Relaxed structures: VMoRu

Films of VMoRu were cut with (001), (100), (110) or (101) faces. Each has the bulk's composition, and bare surfaces. The in-plane lattice was held at the bulk's, and all atoms relaxed.

VMoRu (P4/nmm), relaxed in PBEsol:
{"group": "P4/nmm", "origin": 2, "cell": {"a": 3.014, "c": 9.209}, "sites": [["Mo", "2c", 0.25, 0.25, 0.4167], ["Ru", "2c", 0.25, 0.25, 0.1004], ["V", "2c", 0.25, 0.25, 0.7569]]}

The (001) surface of VMoRu (P4/nmm), 9.2 Å film, relaxed in r2SCAN:
6
Lattice="3.0307 0 0 0 3.0307 0 0 0 20.3604" pbc="T T F"
Ru 0 1.515 6.546
V 1.515 0 7.783
Mo 0 1.515 9.411
Mo 1.515 0 10.95
V 0 1.515 12.577
Ru 1.515 0 13.814

The (001) surface of VMoRu (P4/nmm), 9.2 Å film, relaxed in PBEsol:
6
Lattice="3.014 0 0 0 3.014 0 0 0 20.3604" pbc="T T F"
Ru 0 1.507 6.569
V 1.507 0 7.802
Mo 0 1.507 9.416
Mo 1.507 0 10.945
V 0 1.507 12.558
Ru 1.507 0 13.791

The (100) surface of VMoRu (P4/nmm), 12.1 Å film, relaxed in r2SCAN:
24
Lattice="3.0307 0 0 0 9.2763 0 0 0 23.549" pbc="T T F"
Mo 1.515 5.551 6.518
V 1.515 2.1 6.631
Ru 1.515 8.347 6.772
Ru 0 0.957 7.894
Mo 0 3.919 7.872
V 0 6.999 7.99
V 1.515 2.293 9.529
Mo 1.515 5.406 9.483
Ru 1.515 8.378 9.593
Ru 0 0.941 11.006
Mo 0 3.879 11
V 0 7.013 11.003
V 1.515 2.264 12.546
Mo 1.515 5.398 12.549
Ru 1.515 8.336 12.543
Ru 0 0.898 13.956
V 0 6.983 14.02
Mo 0 3.871 14.066
V 1.515 2.278 15.559
Mo 1.515 5.357 15.677
Ru 1.515 8.319 15.654
Ru 0 0.929 16.777
V 0 7.177 16.918
Mo 0 3.725 17.031

The (100) surface of VMoRu (P4/nmm), 12.1 Å film, relaxed in PBEsol:
24
Lattice="3.014 0 0 0 9.2086 0 0 0 23.549" pbc="T T F"
Mo 1.507 5.511 6.546
V 1.507 2.091 6.659
Ru 1.507 8.312 6.805
Ru 0 0.948 7.936
Mo 0 3.88 7.9
V 0 6.935 8.004
V 1.507 2.289 9.54
Mo 1.507 5.368 9.496
Ru 1.507 8.326 9.606
Ru 0 0.927 11.013
Mo 0 3.847 11.008
V 0 6.953 11.002
V 1.507 2.256 12.547
Mo 1.507 5.361 12.541
Ru 1.507 8.281 12.536
Ru 0 0.883 13.943
V 0 6.92 14.009
Mo 0 3.841 14.053
V 1.507 2.273 15.544
Mo 1.507 5.328 15.649
Ru 1.507 8.261 15.612
Ru 0 0.897 16.744
V 0 7.117 16.89
Mo 0 3.697 17.002

The (110) surface of VMoRu (P4/nmm), 8.5 Å film, relaxed in r2SCAN:
24
Lattice="9.2763 0 0 0 4.2861 0 0 0 19.3936" pbc="T T F"
Mo 5.384 1.072 6.441
Mo 3.892 3.215 6.441
V 2.199 1.072 6.551
V 7.077 3.215 6.551
Ru 8.354 1.072 6.719
Ru 0.922 3.215 6.719
Mo 3.881 1.072 8.569
V 6.957 1.072 8.594
V 2.319 3.215 8.594
Mo 5.395 3.215 8.569
Ru 0.974 1.072 8.705
Ru 8.302 3.215 8.705
Ru 8.302 1.072 10.688
Ru 0.974 3.215 10.688
V 2.319 1.072 10.799
Mo 5.395 1.072 10.825
Mo 3.881 3.215 10.825
V 6.957 3.215 10.799
Ru 0.922 1.072 12.675
Ru 8.354 3.215 12.675
V 7.077 1.072 12.843
V 2.199 3.215 12.843
Mo 3.892 1.072 12.952
Mo 5.384 3.215 12.952

The (110) surface of VMoRu (P4/nmm), 8.5 Å film, relaxed in PBEsol:
24
Lattice="9.2086 0 0 0 4.2624 0 0 0 19.3936" pbc="T T F"
Mo 5.351 1.066 6.461
Mo 3.858 3.197 6.461
V 2.184 1.066 6.558
V 7.025 3.197 6.558
Ru 8.304 1.066 6.74
Ru 0.904 3.197 6.74
Mo 3.85 1.066 8.578
V 6.894 1.066 8.597
V 2.314 3.197 8.597
Mo 5.359 3.197 8.578
Ru 0.963 1.066 8.719
Ru 8.246 3.197 8.719
Ru 8.246 1.066 10.674
Ru 0.963 3.197 10.674
V 2.314 1.066 10.797
Mo 5.359 1.066 10.816
Mo 3.85 3.197 10.816
V 6.894 3.197 10.797
Ru 0.904 1.066 12.654
Ru 8.304 3.197 12.654
V 7.025 1.066 12.836
V 2.184 3.197 12.836
Mo 3.858 1.066 12.933
Mo 5.351 3.197 12.933

The (101) surface of VMoRu (P4/nmm), 11.5 Å film, relaxed in r2SCAN:
24
Lattice="9.7589 0 0 0 3.0307 0 0 0 23.6005" pbc="T T F"
Mo 3.484 1.515 6.57
Ru 8.257 0 6.886
V 6.642 1.515 7.445
V 1.704 0 7.47
Mo 4.626 0 8.342
Ru 9.754 1.515 8.538
Ru 7.424 0 9.383
Mo 2.733 1.515 9.38
V 5.699 1.515 10.312
V 0.702 0 10.387
Mo 3.713 0 11.308
Ru 8.747 1.515 11.43
Ru 6.521 0 12.17
Mo 1.797 1.515 12.292
V 4.807 1.515 13.214
V 9.57 0 13.288
Mo 2.777 0 14.22
Ru 7.844 1.515 14.218
Ru 5.515 0 15.063
Mo 0.884 1.515 15.259
V 3.806 1.515 16.13
V 8.627 0 16.156
Ru 7.012 1.515 16.715
Mo 2.025 0 17.03

The (101) surface of VMoRu (P4/nmm), 11.5 Å film, relaxed in PBEsol:
24
Lattice="9.6893 0 0 0 3.014 0 0 0 23.6005" pbc="T T F"
Mo 3.461 1.507 6.598
Ru 8.222 0 6.925
V 6.571 1.507 7.45
V 1.695 0 7.486
Mo 4.604 0 8.365
Ru 9.68 1.507 8.572
Ru 7.385 0 9.382
Mo 2.713 1.507 9.391
V 5.659 1.507 10.315
V 0.708 0 10.406
Mo 3.691 0 11.311
Ru 8.681 1.507 11.43
Ru 6.479 0 12.17
Mo 1.78 1.507 12.29
V 4.762 1.507 13.195
V 9.501 0 13.285
Mo 2.757 0 14.209
Ru 7.775 1.507 14.218
Ru 5.479 0 15.029
Mo 0.866 1.507 15.236
V 3.775 1.507 16.115
V 8.589 0 16.151
Ru 6.938 1.507 16.675
Mo 2.01 0 17.002
